Relaxed structures: In2AlAs3

Films of In2AlAs3 with (100) faces were cut to different thicknesses. Each has the bulk's composition, and bare surfaces. Indices refer to the conventional cell of the ordered crystal (C2). On the cubic axes of the simpler crystal in which Al and In aren't told apart, (100) is of the type {110}. The in-plane lattice was held at the bulk's, and all atoms relaxed.

In2AlAs3 (C2), relaxed in HSE06:
{"group": "C2", "cell": {"a": 13.325, "b": 5.958, "c": 8.429, "beta": 108.46}, "sites": [["Al", "4c", 0.169, 0.9171, 0.3383], ["As", "4c", 0.0084, 0.68, 0.2553], ["As", "4c", 0.1679, 0.1505, 0.0947], ["As", "4c", 0.1733, 0.1694, 0.5755], ["In", "2a", 0, 0.4158, 0], ["In", "2b", 0, 0.4171, 0.5], ["In", "4c", 0.1668, 0.9165, 0.8291]]}

In2AlAs3 (C2), relaxed in r2SCAN+D3(BJ):
{"group": "C2", "cell": {"a": 13.259, "b": 5.929, "c": 8.388, "beta": 108.47}, "sites": [["Al", "4c", 0.1691, 0.9171, 0.3385], ["As", "4c", 0.0087, 0.6804, 0.2555], ["As", "4c", 0.168, 0.15, 0.0951], ["As", "4c", 0.1735, 0.1695, 0.5752], ["In", "2a", 0, 0.4158, 0], ["In", "2b", 0, 0.4166, 0.5], ["In", "4c", 0.1668, 0.9168, 0.829]]}

The (100) surface of In2AlAs3 (C2), 6.3 Å film, relaxed in HSE06:
12
Lattice="5.9583 0 0 0 8.4293 0 0 0 17.3653" pbc="T T F"
As 3.948 2.226 6.299
As 3.948 6.205 6.299
In 2.706 0.001 6.897
Al 2.71 4.215 6.987
As 0.855 4.215 8.585
In 5.199 2.108 8.683
In 5.199 6.323 8.683
As 0.855 0.001 8.781
Al 2.71 0.001 10.378
In 2.706 4.215 10.468
As 3.948 1.99 11.066
As 3.948 6.44 11.066

The (100) surface of In2AlAs3 (C2), 6.3 Å film, relaxed in PBEsol:
12
Lattice="5.9416 0 0 0 8.4041 0 0 0 17.3653" pbc="T T F"
As 3.949 2.213 6.294
As 3.949 6.192 6.294
In 2.7 0.001 6.926
Al 2.714 4.203 7
As 0.836 4.203 8.571
In 5.161 2.102 8.683
In 5.161 6.304 8.683
As 0.836 0.001 8.795
Al 2.714 0.001 10.365
In 2.7 4.203 10.44
As 3.949 1.99 11.071
As 3.949 6.415 11.071

The (100) surface of In2AlAs3 (C2), 6.3 Å film, relaxed in r2SCAN:
12
Lattice="5.9567 0 0 0 8.4275 0 0 0 17.3653" pbc="T T F"
As 3.946 2.224 6.297
As 3.946 6.204 6.297
In 2.701 0.001 6.897
Al 2.712 4.214 6.977
As 0.857 4.214 8.571
In 5.196 2.107 8.683
In 5.196 6.321 8.683
As 0.857 0.001 8.795
Al 2.712 0.001 10.389
In 2.701 4.214 10.469
As 3.946 1.991 11.068
As 3.946 6.438 11.068

The (100) surface of In2AlAs3 (C2), 6.3 Å film, relaxed in r2SCAN+D3(BJ):
12
Lattice="5.9288 0 0 0 8.3875 0 0 0 17.3653" pbc="T T F"
As 3.935 2.211 6.293
As 3.935 6.177 6.293
In 2.681 0.001 6.895
Al 2.7 4.194 6.973
As 0.853 4.194 8.568
In 5.165 2.098 8.683
In 5.165 6.291 8.683
As 0.853 0.001 8.797
Al 2.7 0.001 10.392
In 2.681 4.194 10.47
As 3.935 1.984 11.072
As 3.935 6.405 11.072

The (100) surface of In2AlAs3 (C2), 12.6 Å film, relaxed in HSE06:
24
Lattice="5.9583 0 0 0 8.4293 0 0 0 23.6659" pbc="T T F"
As 3.992 2.22 6.276
As 4.009 6.209 6.266
In 2.808 8.423 6.98
Al 2.827 4.22 7.054
In 5.35 2.11 8.557
As 0.965 4.215 8.614
In 5.345 6.326 8.566
As 0.954 0.008 8.81
As 3.783 6.415 10.741
Al 2.388 0.038 10.845
As 3.917 2.008 10.817
In 2.391 4.17 10.847
As 0.938 0.101 12.849
Al 5.367 2.071 12.821
In 5.371 6.369 12.819
As 0.804 4.124 12.925
As 3.933 2.101 14.856
In 2.371 -0.001 15.109
In 2.366 4.213 15.1
As 3.944 6.324 15.051
Al 5.806 6.319 16.612
In 5.787 2.116 16.686
As 1.03 4.33 17.4
As 1.013 8.319 17.39

The (100) surface of In2AlAs3 (C2), 12.6 Å film, relaxed in PBEsol:
24
Lattice="5.9416 0 0 0 8.4041 0 0 0 23.6659" pbc="T T F"
As 3.99 2.21 6.277
As 4.013 6.19 6.272
In 2.814 8.395 7.014
Al 2.833 4.207 7.086
In 5.326 2.102 8.56
As 0.954 4.201 8.626
In 5.322 6.307 8.577
As 0.945 0.007 8.825
As 3.766 6.393 10.74
As 3.903 2.001 10.812
Al 2.376 0.038 10.852
In 2.379 4.153 10.852
Al 5.346 2.064 12.814
In 5.349 6.354 12.814
As 0.932 0.102 12.854
As 0.795 4.114 12.926
As 3.916 2.096 14.841
As 3.925 6.306 15.04
In 2.355 0.001 15.106
In 2.351 4.2 15.088
Al 5.804 6.3 16.58
In 5.784 2.112 16.652
As 1.042 4.317 17.394
As 1.019 8.297 17.389

The (100) surface of In2AlAs3 (C2), 12.6 Å film, relaxed in r2SCAN:
24
Lattice="5.9567 0 0 0 8.4275 0 0 0 23.6659" pbc="T T F"
As 3.993 2.22 6.275
As 4.011 6.206 6.267
Al 2.828 4.219 7.045
In 2.807 8.42 6.977
In 5.346 2.11 8.559
As 0.969 4.213 8.605
In 5.343 6.324 8.57
As 0.955 0.008 8.813
As 3.777 6.416 10.744
Al 2.385 0.039 10.846
As 3.914 2.006 10.82
In 2.389 4.168 10.845
As 0.936 0.103 12.845
Al 5.364 2.07 12.82
In 5.367 6.368 12.821
As 0.799 4.12 12.922
As 3.933 2.1 14.853
In 2.365 4.212 15.095
As 3.948 6.323 15.061
In 2.368 8.426 15.107
Al 5.807 6.318 16.621
In 5.786 2.116 16.689
As 1.033 4.33 17.399
As 1.014 8.316 17.391

The (100) surface of In2AlAs3 (C2), 12.6 Å film, relaxed in r2SCAN+D3(BJ):
24
Lattice="5.9288 0 0 0 8.3875 0 0 0 23.6659" pbc="T T F"
As 3.978 2.208 6.28
As 3.999 6.178 6.274
In 2.791 8.38 6.99
Al 2.815 4.199 7.055
In 5.317 2.101 8.565
As 0.966 4.194 8.618
In 5.314 6.294 8.58
As 0.95 0.009 8.827
As 3.758 6.385 10.746
As 3.898 1.995 10.822
Al 2.374 0.04 10.851
In 2.377 4.147 10.851
As 0.933 0.103 12.844
Al 5.338 2.059 12.815
In 5.341 6.34 12.815
As 0.793 4.101 12.92
As 3.914 2.09 14.839
As 3.931 6.293 15.048
In 2.35 4.192 15.086
In 2.353 8.386 15.1
Al 5.78 6.287 16.611
In 5.756 2.106 16.676
As 1.034 4.309 17.392
As 1.014 8.278 17.386

The (100) surface of In2AlAs3 (C2), 18.9 Å film, relaxed in HSE06:
36
Lattice="5.9583 0 0 0 8.4293 0 0 0 29.9666" pbc="T T F"
As 4.03 2.22 6.273
As 4.046 6.211 6.264
Al 2.859 4.221 7.038
In 2.84 8.425 6.964
In 5.377 2.109 8.562
As 0.991 4.216 8.587
In 5.372 6.33 8.571
As 0.986 0.009 8.792
Al 2.421 0.037 10.822
As 3.947 2.011 10.826
In 2.425 4.175 10.807
As 3.821 6.416 10.753
As 0.944 0.097 12.804
Al 5.397 2.075 12.84
As 0.827 4.126 12.874
In 5.392 6.363 12.856
As 3.994 2.1 14.881
In 2.428 0.001 14.983
In 2.42 4.216 14.983
As 3.994 6.332 15.086
In 5.392 2.069 17.111
As 0.827 4.306 17.093
Al 5.397 6.357 17.127
As 0.944 8.335 17.163
As 3.947 6.421 19.141
Al 2.421 8.395 19.145
As 3.821 2.015 19.214
In 2.425 4.257 19.16
As 0.986 8.423 21.174
In 5.372 2.102 21.395
As 0.991 4.216 21.379
In 5.377 6.323 21.404
Al 2.859 4.211 22.928
In 2.84 0.007 23.003
As 4.046 2.221 23.703
As 4.03 6.211 23.694

The (100) surface of In2AlAs3 (C2), 18.9 Å film, relaxed in PBEsol:
36
Lattice="5.9416 0 0 0 8.4041 0 0 0 29.9666" pbc="T T F"
As 4.032 2.211 6.286
As 4.053 6.192 6.28
In 2.848 8.397 7.006
Al 2.868 4.208 7.08
In 5.353 2.1 8.579
As 0.979 4.203 8.606
In 5.349 6.311 8.594
As 0.979 0.008 8.814
Al 2.411 0.037 10.836
As 3.935 2.004 10.835
In 2.413 4.158 10.817
As 3.804 6.394 10.764
As 0.938 0.096 12.813
Al 5.379 2.069 12.846
As 0.821 4.115 12.882
In 5.373 6.344 12.86
As 3.979 2.095 14.882
In 2.418 0.001 14.983
In 2.411 4.203 14.983
As 3.979 6.312 15.085
In 5.373 2.063 17.107
As 0.821 4.291 17.084
Al 5.379 6.337 17.121
As 0.938 8.31 17.154
In 2.413 4.248 19.15
As 3.935 6.403 19.132
Al 2.411 8.369 19.131
As 3.804 2.012 19.202
As 0.979 8.399 21.153
In 5.349 2.095 21.372
As 0.979 4.204 21.361
In 5.353 6.307 21.388
Al 2.868 4.198 22.887
In 2.848 0.01 22.961
As 4.053 2.215 23.686
As 4.032 6.196 23.68

The (100) surface of In2AlAs3 (C2), 18.9 Å film, relaxed in r2SCAN:
36
Lattice="5.9567 0 0 0 8.4275 0 0 0 29.9666" pbc="T T F"
As 4.031 2.221 6.273
As 4.049 6.208 6.265
Al 2.862 4.22 7.031
In 2.84 8.422 6.962
In 5.374 2.109 8.565
As 0.995 4.215 8.579
In 5.371 6.328 8.575
As 0.988 0.01 8.796
Al 2.42 0.038 10.823
As 3.945 2.008 10.83
In 2.423 4.174 10.806
As 3.816 6.418 10.756
As 0.943 0.1 12.802
Al 5.395 2.074 12.839
As 0.822 4.123 12.873
In 5.39 6.362 12.857
As 3.993 2.099 14.877
In 2.424 0.001 14.983
In 2.418 4.215 14.983
As 3.993 6.331 15.089
In 5.39 2.068 17.109
As 0.822 4.307 17.093
Al 5.395 6.356 17.127
As 0.943 8.33 17.165
As 3.945 6.422 19.136
Al 2.42 8.392 19.144
As 3.816 2.012 19.21
In 2.423 4.256 19.16
As 0.988 8.42 21.17
In 5.371 2.102 21.391
As 0.995 4.215 21.387
In 5.374 6.321 21.402
Al 2.862 4.21 22.936
In 2.84 0.008 23.005
As 4.049 2.222 23.702
As 4.031 6.209 23.694

The (100) surface of In2AlAs3 (C2), 18.9 Å film, relaxed in r2SCAN+D3(BJ):
36
Lattice="5.9288 0 0 0 8.3875 0 0 0 29.9666" pbc="T T F"
As 4.018 2.209 6.293
As 4.037 6.179 6.287
In 2.824 8.381 6.988
Al 2.849 4.2 7.054
In 5.345 2.099 8.587
As 0.992 4.195 8.606
In 5.341 6.298 8.601
As 0.983 0.01 8.823
Al 2.408 0.038 10.841
As 3.928 1.998 10.847
In 2.411 4.152 10.826
As 3.797 6.387 10.775
As 0.939 0.1 12.811
Al 5.369 2.064 12.849
As 0.817 4.103 12.884
In 5.365 6.332 12.866
As 3.975 2.089 14.877
In 2.411 0.001 14.983
In 2.407 4.195 14.983
As 3.975 6.301 15.089
In 5.365 2.058 17.1
As 0.817 4.287 17.083
Al 5.369 6.326 17.118
As 0.939 8.29 17.156
In 2.411 4.238 19.141
As 3.928 6.392 19.119
Al 2.408 8.352 19.125
As 3.797 2.003 19.192
As 0.983 8.38 21.143
In 5.341 2.092 21.366
As 0.992 4.195 21.361
In 5.345 6.291 21.379
Al 2.849 4.19 22.912
In 2.824 0.009 22.978
As 4.037 2.211 23.68
As 4.018 6.181 23.674
